Relaxed structures: BaSr2S3

The Sr and Ba atoms of BaSr2S3 were arranged in different patterns on the sites that they share. All patterns used one cell of 12 atoms with 6 of these sites, and the atoms and the lattice relaxed.

BaSr2S3 (Immm), relaxed in HSE06 (our DFT code):
{"group": "Immm", "cell": {"a": 4.348, "b": 6.183, "c": 13.086}, "sites": [["Ba", "2a", 0, 0, 0], ["S", "2d", 0, 0.5, 0], ["S", "4j", 0, 0.5, 0.3252], ["Sr", "4i", 0, 0, 0.3331]]}

BaSr2S3 (Immm), relaxed in PBEsol (Quantum ESPRESSO):
{"group": "Immm", "cell": {"a": 4.301, "b": 6.119, "c": 12.948}, "sites": [["Ba", "2a", 0, 0, 0], ["S", "2d", 0, 0.5, 0], ["S", "4j", 0, 0.5, 0.3248], ["Sr", "4i", 0, 0, 0.3334]]}

BaSr2S3 (Immm), relaxed in PBEsol+SOC (our DFT code):
{"group": "Immm", "cell": {"a": 4.299, "b": 6.114, "c": 12.94}, "sites": [["Ba", "2a", 0, 0, 0], ["S", "2d", 0, 0.5, 0], ["S", "4j", 0, 0.5, 0.3253], ["Sr", "4i", 0, 0, 0.3334]]}

BaSr2S3 (Immm), relaxed in rev-vdW-DF2 (CP2K):
{"group": "Immm", "cell": {"a": 4.361, "b": 6.205, "c": 13.122}, "sites": [["Ba", "2a", 0, 0, 0], ["S", "2d", 0, 0.5, 0], ["S", "4j", 0, 0.5, 0.3244], ["Sr", "4i", 0, 0, 0.3334]]}

BaSr2S3 (C2/c), relaxed in PBEsol (Quantum ESPRESSO):
{"group": "C2/c", "cell": {"a": 7.477, "b": 12.95, "c": 7.459, "beta": 109.4}, "sites": [["Ba", "4e", 0, 0.418, 0.75], ["S", "4c", 0.25, 0.25, 0], ["S", "8f", 0.237, 0.0879, 0.5003], ["Sr", "4e", 0, 0.0838, 0.75], ["Sr", "4e", 0, 0.2503, 0.25]]}

BaSr2S3 (C2/c), relaxed in r2SCAN (our DFT code):
{"group": "C2/c", "cell": {"a": 7.571, "b": 13.111, "c": 7.552, "beta": 109.41}, "sites": [["Ba", "4e", 0, 0.4178, 0.75], ["S", "4c", 0.25, 0.25, 0], ["S", "8f", 0.2373, 0.0878, 0.5007], ["Sr", "4e", 0, 0.0837, 0.75], ["Sr", "4e", 0, 0.2501, 0.25]]}

BaSr2S3 (C2/c), relaxed in PBEsol+SOC (our DFT code):
{"group": "C2/c", "cell": {"a": 7.472, "b": 12.94, "c": 7.455, "beta": 109.41}, "sites": [["Ba", "4e", 0, 0.4179, 0.75], ["S", "4c", 0.25, 0.25, 0], ["S", "8f", 0.2376, 0.0877, 0.5003], ["Sr", "4e", 0, 0.0837, 0.75], ["Sr", "4e", 0, 0.2503, 0.25]]}

BaSr2S3 (C2/c), relaxed in rev-vdW-DF2 (CP2K):
{"group": "C2/c", "cell": {"a": 7.578, "b": 13.13, "c": 7.563, "beta": 109.39}, "sites": [["Ba", "4e", 0, 0.418, 0.75], ["S", "4c", 0.25, 0.25, 0], ["S", "8f", 0.2364, 0.0881, 0.5004], ["Sr", "4e", 0, 0.0838, 0.75], ["Sr", "4e", 0, 0.2502, 0.25]]}

BaSr2S3 (C2/m), relaxed in PBEsol (Quantum ESPRESSO):
{"group": "C2/m", "cell": {"a": 7.468, "b": 12.933, "c": 7.47, "beta": 109.47}, "sites": [["Ba", "4h", 0, 0.3334, 0.5], ["S", "4i", 0.2382, 0, 0.2415], ["S", "8j", 0.2491, 0.1624, 0.7601], ["Sr", "2b", 0, 0.5, 0], ["Sr", "2c", 0, 0, 0.5], ["Sr", "4g", 0, 0.1667, 0]]}

BaSr2S3 (C2/m), relaxed in r2SCAN (our DFT code):
{"group": "C2/m", "cell": {"a": 7.561, "b": 13.095, "c": 7.564, "beta": 109.47}, "sites": [["Ba", "4h", 0, 0.3333, 0.5], ["S", "4i", 0.2385, 0, 0.242], ["S", "8j", 0.2491, 0.1624, 0.76], ["Sr", "2b", 0, 0.5, 0], ["Sr", "2c", 0, 0, 0.5], ["Sr", "4g", 0, 0.1665, 0]]}

BaSr2S3 (C2/m), relaxed in PBEsol+SOC (our DFT code):
{"group": "C2/m", "cell": {"a": 7.463, "b": 12.925, "c": 7.466, "beta": 109.47}, "sites": [["Ba", "4h", 0, 0.3334, 0.5], ["S", "4i", 0.2388, 0, 0.242], ["S", "8j", 0.2491, 0.1626, 0.7595], ["Sr", "2b", 0, 0.5, 0], ["Sr", "2c", 0, 0, 0.5], ["Sr", "4g", 0, 0.1667, 0]]}

BaSr2S3 (C2/m), relaxed in rev-vdW-DF2 (CP2K):
{"group": "C2/m", "cell": {"a": 7.572, "b": 13.114, "c": 7.572, "beta": 109.48}, "sites": [["Ba", "4h", 0, 0.3333, 0.5], ["S", "4i", 0.2376, 0, 0.2412], ["S", "8j", 0.249, 0.1621, 0.7607], ["Sr", "2b", 0, 0.5, 0], ["Sr", "2c", 0, 0, 0.5], ["Sr", "4g", 0, 0.1666, 0]]}
